Relaxed structures: Zn5S2Te3

A uniaxial stress strained Zn5S2Te3 along [1-100]. Positive strain is tensile. Indices refer to the conventional cell of the ordered crystal (R3m). On the cubic axes of the simpler crystal in which S and Te aren't told apart, [1-100] is of the type <211>. The atoms and the rest of the lattice relaxed, so that the only stress is the imposed one.

Zn5S2Te3 (R3m), -0.75% uniaxial strain along [1-100], relaxed in PBEsol:
{"group": "Cm", "cell": {"a": 7.045, "b": 4.11, "c": 16.904, "beta": 97.75}, "sites": [["S", "2a", 0.1491, 0.5, 0.9455], ["S", "2a", 0.3514, 0.5, 0.5531], ["Te", "2a", 0.0485, 0, 0.144], ["Te", "2a", 0.2507, 0, 0.7514], ["Te", "2a", 0.453, 0, 0.3589], ["Zn", "2a", 0.0053, 0.5, 0.5156], ["Zn", "2a", 0.0987, 0, 0.2991], ["Zn", "2a", 0.194, 0.5, 0.0835], ["Zn", "2a", 0.303, 0, 0.908], ["Zn", "2a", 0.3963, 0.5, 0.691]]}

Zn5S2Te3 (R3m), -1.5% uniaxial strain along [1-100], relaxed in PBEsol:
{"group": "Cm", "cell": {"a": 6.992, "b": 4.122, "c": 16.916, "beta": 97.45}, "sites": [["S", "2a", 0.1496, 0.5, 0.9456], ["S", "2a", 0.3518, 0.5, 0.5532], ["Te", "2a", 0.0492, 0, 0.1441], ["Te", "2a", 0.2511, 0, 0.7515], ["Te", "2a", 0.4531, 0, 0.3591], ["Zn", "2a", 0.0053, 0.5, 0.5156], ["Zn", "2a", 0.0977, 0, 0.2989], ["Zn", "2a", 0.1936, 0.5, 0.0833], ["Zn", "2a", 0.3031, 0, 0.9079], ["Zn", "2a", 0.3955, 0.5, 0.6909]]}

Zn5S2Te3 (R3m), -2.25% uniaxial strain along [1-100], relaxed in PBEsol:
{"group": "Cm", "cell": {"a": 6.938, "b": 4.135, "c": 16.926, "beta": 97.13}, "sites": [["S", "2a", 0.1503, 0.5, 0.9457], ["S", "2a", 0.3522, 0.5, 0.5532], ["Te", "2a", 0.0499, 0, 0.1442], ["Te", "2a", 0.2515, 0, 0.7517], ["Te", "2a", 0.4532, 0, 0.3592], ["Zn", "2a", 0.0052, 0.5, 0.5155], ["Zn", "2a", 0.0967, 0, 0.2988], ["Zn", "2a", 0.1932, 0.5, 0.0832], ["Zn", "2a", 0.3032, 0, 0.9078], ["Zn", "2a", 0.3948, 0.5, 0.6907]]}

Zn5S2Te3 (R3m), -2.25% uniaxial strain along [1-100], other dimensions held, relaxed in PBEsol:
{"group": "Cm", "cell": {"a": 6.938, "b": 4.098, "c": 16.885, "beta": 97.87}, "sites": [["S", "2a", 0.1499, 0.5, 0.9454], ["S", "2a", 0.3518, 0.5, 0.5531], ["Te", "2a", 0.0503, 0, 0.1443], ["Te", "2a", 0.252, 0, 0.7518], ["Te", "2a", 0.4536, 0, 0.3594], ["Zn", "2a", 0.0045, 0.5, 0.5157], ["Zn", "2a", 0.0968, 0, 0.2987], ["Zn", "2a", 0.1933, 0.5, 0.083], ["Zn", "2a", 0.3026, 0, 0.9079], ["Zn", "2a", 0.3951, 0.5, 0.6906]]}
